Relaxed structures: LuGaO3

Shear strain was applied to LuGaO3 between [0001] and [11-20]. The strain is the decrease of the right angle between them, in hundredths of a radian. Indices refer to the conventional cell of the ordered crystal (P63/mmc). Only the atoms relaxed in the strained cells.

LuGaO3 (P63/mmc), unstable to distortion according to a learned potential, relaxed in PBE (VASP):
{"group": "P6_3/mmc", "cell": {"a": 3.481, "c": 11.802}, "sites": [["Ga", "2c", "1/3", "2/3", 0.25], ["Lu", "2a", 0, 0, 0], ["O", "2b", 0, 0, 0.25], ["O", "4f", "1/3", "2/3", 0.0864]]}

LuGaO3 (P63/mmc), unstable to distortion according to a learned potential, relaxed in LAK (VASP):
{"group": "P6_3/mmc", "cell": {"a": 3.462, "c": 11.828}, "sites": [["Ga", "2c", "1/3", "2/3", 0.25], ["Lu", "2a", 0, 0, 0], ["O", "2b", 0, 0, 0.25], ["O", "4f", "1/3", "2/3", 0.0873]]}

LuGaO3 (P63/mmc), +0.75% shear strain between [0001] and [11-20], relaxed in PBE (VASP):
{"group": "C2/c", "cell": {"a": 3.481, "b": 6.029, "c": 11.802, "beta": 90.43}, "sites": [["Ga", "4e", 0, 0.3333, 0.75], ["Lu", "4a", 0, 0, 0], ["O", "4e", 0, 0, 0.75], ["O", "8f", 0.001, 0.3333, 0.5864]]}

LuGaO3 (P63/mmc), +1.5% shear strain between [0001] and [11-20], relaxed in PBE (VASP):
{"group": "C2/c", "cell": {"a": 3.481, "b": 6.029, "c": 11.802, "beta": 90.86}, "sites": [["Ga", "4e", 0, 0.3334, 0.75], ["Lu", "4a", 0, 0, 0], ["O", "4e", 0, 0.0001, 0.75], ["O", "8f", 0.0021, 0.3333, 0.5864]]}

LuGaO3 (P63/mmc), +2.25% shear strain between [0001] and [11-20], relaxed in PBE (VASP):
{"group": "C2/c", "cell": {"a": 3.481, "b": 6.029, "c": 11.803, "beta": 91.29}, "sites": [["Ga", "4e", 0, 0.3334, 0.75], ["Lu", "4a", 0, 0, 0], ["O", "4e", 0, 0.0002, 0.75], ["O", "8f", 0.0031, 0.3333, 0.5864]]}

LuGaO3 (P63/mmc), +2.25% shear strain between [0001] and [11-20], relaxed in LAK (VASP):
{"group": "C2/c", "cell": {"a": 3.462, "b": 5.996, "c": 11.828, "beta": 91.29}, "sites": [["Ga", "4e", 0, 0.3338, 0.75], ["Lu", "4a", 0, 0, 0], ["O", "4e", 0, 0.0004, 0.75], ["O", "8f", 0.0033, 0.3333, 0.5873]]}
